Relaxed structures: SrLa2FeO6

In SrLa2FeO6, every Sr atom was replaced by Ca or Ba. Each began in the structure of SrLa2FeO6, and the atoms and the lattice relaxed within its symmetry.

CaLa2FeO6 (R-3), spin-polarized, unstable to distortion according to a learned potential, relaxed in PBEsol (VASP):
{"group": "R-3", "cell": {"a": 5.752, "c": 13.213}, "sites": [["Ca", "3b", 0, 0, 0.5], ["Fe", "3a", 0, 0, 0], ["La", "6c", 0, 0, 0.2406], ["O", "18f", 0.0396, 0.6073, 0.7479]]}

CaLa2FeO6 (R-3), held on the lattice of SrLa2FeO6, spin-polarized, relaxed in PBEsol (VASP):
{"group": "R-3", "cell": {"a": 5.955, "c": 13.314}, "sites": [["Ca", "3b", 0, 0, 0.5], ["Fe", "3a", 0, 0, 0], ["La", "6c", 0, 0, 0.2329], ["O", "18f", 0.0477, 0.617, 0.7498]]}
